Relaxed structures: Ti3PdSi4

The amount of Bi in Ti3PdSi4 was varied, by putting it in place of one Si atom (site 4 of 4) in cells of 32, 16 and 8 atoms. In each cell the atoms and the lattice relaxed.

Ti3PdSi4 (Pm), relaxed in r2SCAN (VASP):
{"group": "Pm", "cell": {"a": 4.939, "b": 3.669, "c": 6.55, "beta": 90.1}, "sites": [["Pd", "1a", 0.626, 0, 0.3421], ["Si", "1a", 0.1452, 0, 0.4458], ["Si", "1a", 0.3604, 0, 0.9479], ["Si", "1b", 0.6402, 0.5, 0.0547], ["Si", "1b", 0.8507, 0.5, 0.5419], ["Ti", "1a", 0.884, 0, 0.8194], ["Ti", "1b", 0.1333, 0.5, 0.1697], ["Ti", "1b", 0.3601, 0.5, 0.6785]]}

Ti3PdSi4 (Pm), relaxed in LDA (GPAW):
{"group": "Pm", "cell": {"a": 4.894, "b": 3.646, "c": 6.367, "beta": 90.59}, "sites": [["Pd", "1a", 0.6245, 0, 0.3379], ["Si", "1a", 0.1476, 0, 0.4472], ["Si", "1a", 0.3574, 0, 0.9488], ["Si", "1b", 0.6443, 0.5, 0.0544], ["Si", "1b", 0.849, 0.5, 0.5412], ["Ti", "1a", 0.8806, 0, 0.8206], ["Ti", "1b", 0.1358, 0.5, 0.1713], ["Ti", "1b", 0.3609, 0.5, 0.6785]]}

Ti3PdSi4 (Pm), relaxed in optB88-vdW (CP2K):
{"group": "Pm", "cell": {"a": 5.012, "b": 3.658, "c": 6.639, "beta": 91.64}, "sites": [["Pd", "1a", 0.6397, 0, 0.6571], ["Si", "1a", 0.1548, 0, 0.5596], ["Si", "1a", 0.3581, 0, 0.0613], ["Si", "1b", 0.6303, 0.5, 0.9394], ["Si", "1b", 0.8529, 0.5, 0.4477], ["Ti", "1a", 0.8837, 0, 0.1683], ["Ti", "1b", 0.1216, 0.5, 0.836], ["Ti", "1b", 0.359, 0.5, 0.3306]]}

Bi substituting for Si (site 4 of 4) in Ti3PdSi4 (Pm), 6.25% Bi, relaxed in r2SCAN (VASP):
32
Lattice="-5.3262 0 -6.9027 4.7927 0 -6.5003 5.0594 -7.3152 0.2012" pbc="T T T"
Pd 2.846 -3.708 -10.994
Si 0.436 -3.623 -10.39
Si 5.499 -7.287 -10.334
Si -1.035 -1.729 -9.773
Si 3.985 -5.486 -9.598
Ti 1.476 -5.486 -8.881
Ti 1.47 -1.783 -8.887
Ti 6.515 -5.486 -8.666
Ti -0.92 -0.034 -7.965
Ti -0.962 -3.612 -7.893
Ti 4.14 -3.624 -7.763
Si -3.632 -0.075 -7.324
Si 1.428 -3.583 -7.122
Si 1.458 -0.002 -7.04
Si 6.517 -3.656 -6.839
Si -2.232 -1.797 -6.374
Si 2.827 -1.86 -6.173
Si 7.936 -5.486 -6.078
Bi 2.948 -5.486 -5.882
Ti 0.209 -5.486 -5.697
Ti 0.261 -1.81 -5.635
Ti 5.32 -1.848 -5.434
Ti 5.572 -5.486 -5.279
Pd 8.172 -7.265 -4.092
Pd -1.825 -0.086 -4.039
Si 0.706 -3.686 -3.834
Pd 3.234 -3.572 -3.838
Si 0.703 -0.035 -3.689
Si -0.768 -1.928 -3.071
Si 4.296 -5.486 -2.766
Ti 1.737 -1.875 -2.186
Ti -0.696 -0.045 -1.192

Bi substituting for Si (site 4 of 4) in Ti3PdSi4 (Pm), 6.25% Bi, relaxed in PBEsol (VASP):
32
Lattice="-5.4149 0 -6.7966 4.7275 0 -6.2884 5.0712 -7.2964 0.2541" pbc="T T T"
Pd 2.729 -3.72 -10.786
Si 5.463 -7.265 -10.079
Si 0.342 -3.607 -10.144
Si -1.152 -1.676 -9.54
Si 3.905 -5.472 -9.316
Ti 1.386 -5.472 -8.684
Ti 1.365 -1.772 -8.692
Ti 6.435 -5.472 -8.398
Ti -1.067 -3.557 -7.673
Ti -1.011 -0.018 -7.719
Ti 4.06 -3.631 -7.465
Si -3.733 -0.068 -7.199
Si 1.338 -3.58 -6.945
Si 1.379 -0.019 -6.853
Si 6.451 -3.629 -6.599
Si -2.347 -1.746 -6.142
Si 7.863 -5.472 -5.853
Si 2.724 -1.902 -5.888
Ti 0.114 -5.472 -5.588
Bi 2.835 -5.472 -5.647
Ti 0.15 -1.809 -5.508
Ti 5.221 -1.839 -5.254
Ti 5.474 -5.472 -5.103
Pd 8.144 -7.225 -3.989
Pd -1.806 -0.092 -3.965
Si 0.736 -3.679 -3.791
Pd 3.265 -3.556 -3.711
Si 0.685 -0.041 -3.601
Si -0.808 -1.972 -2.998
Si 4.288 -5.472 -2.596
Ti 1.708 -1.876 -2.15
Ti -0.723 -0.092 -1.13

Bi substituting for Si (site 4 of 4) in Ti3PdSi4 (Pm), 6.25% Bi, relaxed in optB88-vdW (CP2K):
32
Lattice="-5.432 0 -7.0159 4.7946 0 -6.5349 5.1133 -7.3337 0.2405" pbc="T T T"
Pd 2.82 -7.267 -11.108
Pd 2.82 -3.734 -11.108
Si 0.393 -3.634 -10.534
Si 5.51 -7.307 -10.44
Si -1.116 -1.722 -9.844
Si 3.964 -5.5 -9.62
Ti 1.422 -5.5 -8.998
Ti 1.417 -1.796 -9.014
Ti 6.512 -5.5 -8.741
Ti -1.038 -3.616 -7.951
Ti -0.99 -0.042 -8.02
Ti 4.123 -3.625 -7.78
Si -3.732 -0.081 -7.462
Si 1.381 -3.586 -7.222
Si 1.41 -0.009 -7.143
Si 6.523 -3.658 -6.903
Si -2.324 -1.795 -6.398
Si 2.789 -1.871 -6.157
Si 7.964 -5.5 -6.051
Bi 2.925 -5.5 -5.904
Ti 0.159 -5.5 -5.77
Ti 0.197 -1.812 -5.702
Ti 5.31 -1.854 -5.462
Ti 5.579 -5.5 -5.306
Pd -1.852 -0.099 -4.093
Si 0.716 -3.693 -3.905
Pd 3.262 -3.568 -3.852
Si 0.712 -0.033 -3.758
Si -0.797 -1.945 -3.068
Si 4.316 -5.5 -2.714
Ti 1.736 -1.871 -2.239
Ti -0.72 -0.051 -1.176

Bi substituting for Si (site 4 of 4) in Ti3PdSi4 (Pm), 12.5% Bi, relaxed in r2SCAN (VASP):
16
Lattice="-5.0662 3.6548 -0.2192 5.0662 3.6548 0.2192 -0.281 -3.6548 -6.9612" pbc="T T T"
Si -2.218 -1.827 -6.795
Bi -2.137 1.827 -6.403
Ti 0.168 -1.827 -5.876
Ti 0.488 1.827 -5.708
Pd -1.907 -0.162 -4.253
Pd -1.907 3.817 -4.253
Si 0.704 -0.025 -3.903
Si 0.704 3.679 -3.903
Si -0.772 1.827 -3.3
Si 4.362 1.827 -2.87
Ti -3.286 1.827 -2.49
Ti 1.711 1.827 -2.227
Ti -0.705 0.082 -1.422
Ti -0.705 3.573 -1.422
Si -3.441 3.588 -0.651
Si 1.626 3.722 -0.432

Bi substituting for Si (site 4 of 4) in Ti3PdSi4 (Pm), 12.5% Bi, relaxed in PBEsol (VASP):
16
Lattice="-5.1492 3.6337 -0.3396 5.1492 3.6337 0.3396 -0.4628 -3.6337 -6.6927" pbc="T T T"
Si -2.504 -1.817 -6.301
Bi -2.456 1.817 -6.128
Ti -0.028 -1.817 -5.708
Ti 0.159 1.817 -5.588
Pd -1.933 -0.187 -4.167
Pd -1.933 3.821 -4.167
Si 0.68 -0.015 -3.838
Si 0.68 3.648 -3.838
Si -0.857 1.817 -3.126
Ti -3.42 1.817 -2.613
Si 4.369 1.817 -2.559
Ti 1.64 1.817 -2.195
Ti -0.73 0.109 -1.244
Ti -0.73 3.525 -1.244
Si -3.468 3.545 -0.753
Si 1.681 3.723 -0.413

Bi substituting for Si (site 4 of 4) in Ti3PdSi4 (Pm), 12.5% Bi, relaxed in optB88-vdW (CP2K):
16
Lattice="-5.1501 3.6602 -0.2621 5.1501 3.6602 0.2621 -0.3438 -3.6602 -6.981" pbc="T T T"
Si -2.32 -1.83 -6.689
Bi -2.246 1.83 -6.394
Ti 0.126 -1.83 -5.924
Ti 0.404 1.83 -5.743
Pd -1.95 -0.245 -4.324
Pd 3.2 0.245 -4.062
Si 0.701 -0.032 -3.952
Si 0.701 3.692 -3.952
Si -0.824 1.83 -3.285
Si 4.404 1.83 -2.734
Ti -3.366 1.83 -2.605
Ti 1.694 1.83 -2.255
Ti -0.723 0.107 -1.368
Ti -0.723 3.554 -1.368
Si -3.489 3.573 -0.727
Si 1.661 3.747 -0.465

Bi substituting for Si (site 4 of 4) in Ti3PdSi4 (Pm), 25% Bi, relaxed in r2SCAN (VASP):
8
Lattice="0 -3.6872 0 -5.2654 0 -0.4411 -0.5713 0 -7.023" pbc="T T T"
Bi -2.562 -1.844 -6.502
Ti -5.232 -1.844 -6.294
Si -4.624 0 -4.423
Pd -1.986 0 -4.273
Si -0.862 -1.844 -3.209
Ti -3.594 -1.844 -2.756
Ti -0.803 0 -1.467
Si -3.683 0 -0.932

Bi substituting for Si (site 4 of 4) in Ti3PdSi4 (Pm), 25% Bi, relaxed in PBEsol (VASP):
8
Lattice="0 -3.6638 0 -5.2602 0 -0.4673 -0.6157 0 -6.902" pbc="T T T"
Bi -2.635 -1.832 -6.36
Ti -5.298 -1.832 -6.249
Si -4.623 0 -4.413
Pd -2 0 -4.207
Si -0.88 -1.832 -3.139
Ti -3.611 -1.832 -2.754
Ti -0.792 0 -1.411
Si -3.665 0 -0.944

Bi substituting for Si (site 4 of 4) in Ti3PdSi4 (Pm), 25% Bi, relaxed in LDA (GPAW):
8
Lattice="0 -3.6374 0 -5.218 0 -0.4583 -0.6048 0 -6.8348" pbc="T T T"
Bi -2.598 -1.819 -6.301
Ti -5.242 -1.819 -6.18
Si -4.58 0 -4.365
Pd -1.983 0 -4.172
Si -0.876 -1.819 -3.103
Ti -3.582 -1.819 -2.727
Ti -0.791 0 -1.393
Si -3.64 0 -0.931

Bi substituting for Si (site 4 of 4) in Ti3PdSi4 (Pm), 25% Bi, relaxed in optB88-vdW (CP2K):
8
Lattice="0 -3.7021 0 -5.3365 0 -0.4768 -0.6186 0 -7.1188" pbc="T T T"
Bi -2.605 -1.851 -6.589
Ti -5.313 -1.851 -6.404
Si -4.673 0 -4.528
Pd -2.03 0 -4.323
Si -0.885 -1.851 -3.229
Ti -3.658 -1.851 -2.818
Ti -0.857 0 -1.495
Si -3.8 0 -0.997
